Relaxed structures: SnGe5C2

In SnGe5C2, one C atom in 8 (next to 4 Ge) was replaced by B or P. All runs used one cell of 32 atoms, in which the atoms and the lattice relaxed.

SnGe5C2 (Cm), relaxed in HSE06:
{"group": "Cm", "cell": {"a": 12.022, "b": 3.697, "c": 6.499, "beta": 99.37}, "sites": [["C", "2a", 0.0595, 0, 0.6675], ["C", "2a", 0.3215, 0, 0.4801], ["Ge", "2a", 0.0105, 0, 0.9501], ["Ge", "2a", 0.0564, 0.5, 0.1863], ["Ge", "2a", 0.2312, 0, 0.7166], ["Ge", "2a", 0.309, 0.5, 0.9205], ["Ge", "2a", 0.4905, 0, 0.5287], ["Sn", "2a", 0.2717, 0.5, 0.3003]]}

B substituting for C (next to 4 Ge) in SnGe5C2 (Cm), 1 in 8, relaxed in r2SCAN:
32
Lattice="-6.0591 -5.4834 -0.0289 -4.9876 1.8278 -6.518 7.1309 -1.8281 -6.4604" pbc="T T T"
Ge 1.953 0.015 -12.653
Ge -0.96 -3.665 -11.132
C 1.057 0.003 -10.834
Ge -4.304 -3.654 -9.955
Ge 1.735 -1.831 -9.918
C -2.313 -3.658 -9.63
C 3.705 -1.826 -9.596
C -2.292 -0.029 -9.611
Sn -7.956 -3.657 -8.473
Sn -1.865 -5.487 -8.447
Sn -1.877 -1.841 -8.421
Ge -5.472 -3.662 -7.772
Ge 0.616 -5.457 -7.729
Ge 0.602 -1.837 -7.727
Ge -5.189 -1.843 -6.178
Ge 0.9 0.001 -6.193
Ge 0.9 -3.656 -6.14
Ge -2.774 -5.476 -6.024
Ge -8.862 -3.664 -6.038
Ge 3.288 -3.658 -5.977
Ge -2.811 -1.824 -6.003
Ge -2.026 -3.65 -4.64
Ge 4.02 -1.823 -4.611
Ge -2.077 -0.001 -4.625
C -6.068 -1.812 -4.359
C 0.003 -3.674 -4.333
B -0.018 -0.001 -4.332
Ge -5.35 -3.637 -3.469
Ge 0.704 -1.846 -3.437
C -3.356 -3.628 -3.124
Sn -2.929 -1.811 -1.945
Ge -0.449 -1.84 -1.222

B substituting for C (next to 4 Ge) in SnGe5C2 (Cm), 1 in 8, relaxed in PBEsol (doubtful: it relaxed to a cell whose proportions differ from the given one's by over 8%):
32
Lattice="-6.0403 -5.4575 -0.0299 -4.9732 1.8191 -6.5215 7.108 -1.8197 -6.4622" pbc="T T T"
Ge 1.933 0.017 -12.645
Ge -0.952 -3.649 -11.131
C 1.052 0.003 -10.825
Ge -4.292 -3.639 -9.964
Ge 1.727 -1.82 -9.927
C -2.309 -3.643 -9.641
C 3.692 -1.817 -9.607
C -2.287 -0.031 -9.623
Sn -1.862 -5.462 -8.461
Sn -7.941 -3.639 -8.49
Sn -1.874 -1.835 -8.434
Ge -5.455 -3.644 -7.776
Ge 0.622 -5.431 -7.735
Ge 0.605 -1.83 -7.728
Ge -5.188 -1.835 -6.168
Ge 0.883 0.001 -6.179
Ge -8.834 -3.647 -6.051
Ge 0.888 -3.641 -6.129
Ge -2.765 -5.449 -6.036
Ge 3.281 -3.642 -5.989
Ge -2.804 -1.815 -6.015
Ge -2.012 -3.632 -4.638
Ge 4.013 -1.814 -4.608
Ge -2.065 -0.001 -4.622
C 0.003 -3.659 -4.321
C -6.051 -1.802 -4.347
B -0.019 -0.001 -4.317
Ge -5.331 -3.615 -3.481
Ge 0.704 -1.842 -3.448
C -3.346 -3.608 -3.134
Sn -2.919 -1.8 -1.956
Ge -0.437 -1.83 -1.224

B substituting for C (next to 4 Ge) in SnGe5C2 (Cm), 1 in 8, relaxed in HSE06:
32
Lattice="-6.0478 -5.4659 -0.031 -4.9804 1.8218 -6.5223 7.1156 -1.8224 -6.4608" pbc="T T T"
Ge 1.939 0.016 -12.649
Ge -0.957 -3.654 -11.131
C 1.054 0.003 -10.831
Ge -4.297 -3.644 -9.964
Ge 1.729 -1.824 -9.925
C -2.311 -3.648 -9.636
C 3.695 -1.82 -9.598
C -2.288 -0.03 -9.616
Sn -1.868 -5.47 -8.459
Sn -7.949 -3.645 -8.489
Sn -1.879 -1.837 -8.433
Ge -5.468 -3.65 -7.78
Ge 0.612 -5.439 -7.734
Ge 0.597 -1.832 -7.732
Ge -5.189 -1.838 -6.174
Ge 0.889 0.001 -6.188
Ge -8.846 -3.652 -6.052
Ge 0.891 -3.645 -6.134
Ge -2.77 -5.458 -6.035
Ge 3.282 -3.647 -5.986
Ge -2.808 -1.819 -6.014
Ge -2.017 -3.638 -4.637
Ge 4.016 -1.817 -4.606
Ge -2.073 -0.001 -4.622
C -6.056 -1.804 -4.355
C 0.005 -3.665 -4.327
B -0.018 -0.001 -4.325
Ge -5.337 -3.62 -3.476
Ge 0.706 -1.845 -3.442
C -3.348 -3.615 -3.127
Sn -2.926 -1.804 -1.955
Ge -0.448 -1.834 -1.224

P substituting for C (next to 4 Ge) in SnGe5C2 (Cm), 1 in 8, relaxed in r2SCAN:
32
Lattice="-6.057 -5.7017 0.0043 -4.9515 1.9019 -6.4289 7.1629 -1.9 -6.4352" pbc="T T T"
Ge 2.037 0.028 -12.566
Ge -0.903 -3.782 -11.021
C 1.125 0.003 -10.741
Ge -4.261 -3.839 -9.858
Ge 1.753 -1.858 -9.847
C -2.26 -3.812 -9.504
C 3.729 -1.879 -9.485
C -2.218 -0.074 -9.482
Sn -1.835 -5.694 -8.37
Sn -7.984 -3.81 -8.394
Sn -1.831 -1.949 -8.33
Ge -5.48 -3.76 -7.693
Ge 0.64 -5.67 -7.628
Ge 0.646 -1.963 -7.642
Ge 1.024 0.012 -6.34
Ge 0.947 -3.824 -6.105
Ge -5.17 -1.912 -6.123
Ge -2.669 -5.703 -5.896
Ge 3.35 -3.802 -5.901
Ge -8.79 -3.74 -5.918
Ge -2.767 -1.959 -5.913
Ge -2.275 0.004 -4.659
Ge -2.001 -3.803 -4.584
Ge 4.043 -1.919 -4.604
C 0.041 -3.909 -4.296
C -6.03 -1.791 -4.289
P 0.037 0 -4.225
Ge -5.297 -3.499 -3.331
Ge 0.754 -2.2 -3.335
C -3.316 -3.733 -3.043
Sn -2.914 -1.847 -1.903
Ge -0.433 -1.91 -1.168

P substituting for C (next to 4 Ge) in SnGe5C2 (Cm), 1 in 8, relaxed in PBEsol (doubtful: it relaxed to a cell whose proportions differ from the given one's by over 8%):
32
Lattice="-6.0301 -5.687 0.0047 -4.9291 1.897 -6.4214 7.1325 -1.8961 -6.4294" pbc="T T T"
Ge 2.029 0.029 -12.535
Ge -0.89 -3.768 -11
C 1.122 0.003 -10.715
Ge -4.244 -3.839 -9.848
Ge 1.744 -1.846 -9.838
C -2.251 -3.806 -9.5
C 3.712 -1.872 -9.483
C -2.205 -0.081 -9.481
Sn -1.829 -5.682 -8.373
Sn -7.975 -3.8 -8.409
Sn -1.828 -1.95 -8.331
Ge -5.469 -3.746 -7.686
Ge 0.645 -5.662 -7.624
Ge 0.65 -1.964 -7.628
Ge 1.004 0.015 -6.32
Ge 0.937 -3.824 -6.087
Ge -5.162 -1.904 -6.105
Ge -2.653 -5.69 -5.897
Ge 3.344 -3.794 -5.905
Ge -8.734 -3.723 -5.919
Ge -2.754 -1.961 -5.914
Ge -2.258 0.003 -4.656
Ge -1.982 -3.797 -4.577
Ge 4.033 -1.915 -4.596
C 0.042 -3.915 -4.281
C -6.004 -1.77 -4.27
P 0.043 -0.001 -4.191
Ge -5.27 -3.472 -3.332
Ge 0.753 -2.213 -3.337
C -3.297 -3.717 -3.05
Sn -2.9 -1.835 -1.916
Ge -0.417 -1.899 -1.166

P substituting for C (next to 4 Ge) in SnGe5C2 (Cm), 1 in 8, relaxed in HSE06:
32
Lattice="-6.0432 -5.6913 0.0048 -4.9393 1.8979 -6.4196 7.1468 -1.8962 -6.4272" pbc="T T T"
Ge 2.033 0.028 -12.541
Ge -0.895 -3.773 -11.001
C 1.127 0.003 -10.719
Ge -4.25 -3.837 -9.846
Ge 1.751 -1.85 -9.835
C -2.253 -3.808 -9.491
C 3.722 -1.874 -9.472
C -2.212 -0.078 -9.469
Sn -1.832 -5.684 -8.366
Sn -7.978 -3.802 -8.396
Sn -1.831 -1.949 -8.326
Ge -5.476 -3.752 -7.684
Ge 0.64 -5.661 -7.622
Ge 0.643 -1.961 -7.631
Ge 1.013 0.013 -6.323
Ge 0.94 -3.82 -6.09
Ge -5.165 -1.907 -6.108
Ge -2.662 -5.693 -5.892
Ge 3.345 -3.795 -5.899
Ge -8.762 -3.732 -5.915
Ge -2.759 -1.957 -5.909
Ge -1.991 -3.797 -4.574
Ge 4.038 -1.915 -4.593
Ge -2.264 0.004 -4.649
C 0.043 -3.911 -4.285
C -6.015 -1.778 -4.277
P 0.043 0 -4.204
Ge -5.283 -3.481 -3.332
Ge 0.754 -2.207 -3.335
C -3.307 -3.723 -3.041
Sn -2.909 -1.841 -1.91
Ge -0.43 -1.904 -1.17
